Tetragonal ZrCoGe from first principles

The starting structure is a calculated one from the Alexandria database (agm002263896).

Structure relaxed by r2SCAN in the program VASP. Also run on that structure: LDA (GPAW). Relaxed separately: PBEsol (VASP) and the machine-learned potential PET-OMat-S.

Computing times, on virtual CPUs of a shared Intel Xeon server
Method | k-points | One run
r2SCAN (VASP) | 10×10×6 | not given
r2SCAN (GPAW) | 10×10×6 | 4.2 min on 8 CPUs
PBEsol (VASP) | 10×10×6 | not given
LDA (GPAW) | 10×10×6 | 4.9 min on 2 CPUs
r2SCAN+rVV10 (VASP) | 10×10×6 | not given
PET-OMat-S | n/a | under 1 s on 1 CPU
PBEsol+DMFT (w2dynamics) | 10×10×6 | not given
One run is the wall time to compute the 6-atom cell from scratch, at fixed geometry with those k-points, plus any analysis of its bands, orbitals and charges, which differs between methods. DMFT's k-points and times are for primitive cells, which can have fewer atoms, and one run covers its bands and all the iterations of its loop.

The properties listed below are for a state with no moment on Co. The density of states is a broadened average over interpolated bands, and can be 20% or more from the value at the Fermi level itself.

The crystal is tetragonal (P4/nmm). Its primitive cell in extended XYZ format, in Å:
6
Lattice="3.814 0 0 0 3.814 0 0 0 6.4277" pbc="T T T"
Co 0 0 0
Co 1.907 1.907 0
Ge 1.907 0 4.96
Ge 0 1.907 1.467
Zr 1.907 0 2.062
Zr 0 1.907 4.366

At 0 K, PBEsol finds no imaginary vibration at the zone centre.

Property | r2SCAN | PBEsol | PET-OMat-S | LDA
Formation energy (eV/atom) | −0.668 | −0.760 | −0.685 | n/a
Volume per atom (Å³) | 15.58 | 15.29 | 15.86 | n/a
Bulk modulus (GPa) | n/a | 166 | 151 | n/a
Density of states at E_F (states/eV per atom) | 0.77 | 0.88 | n/a | 0.91
Shear modulus (GPa) | n/a | 90 | 87 | n/a
Debye temperature from elasticity (K) | n/a | 445 | 440 | n/a
Highest phonon at Γ (cm⁻¹) | n/a | 296 | 278 | n/a

It has no band gap in r2SCAN, and the states at the Fermi level are mainly Co d and Zr d. Dynamical mean-field theory (PBEsol+DMFT in w2dynamics; U = 7.3 eV and J = 0.88 eV on Co d) describes the paramagnet at 600 K. Such results depend on U and J. The paramagnet is a Fermi liquid. It has a mass enhancement of 1.3 and no large unscreened d moment.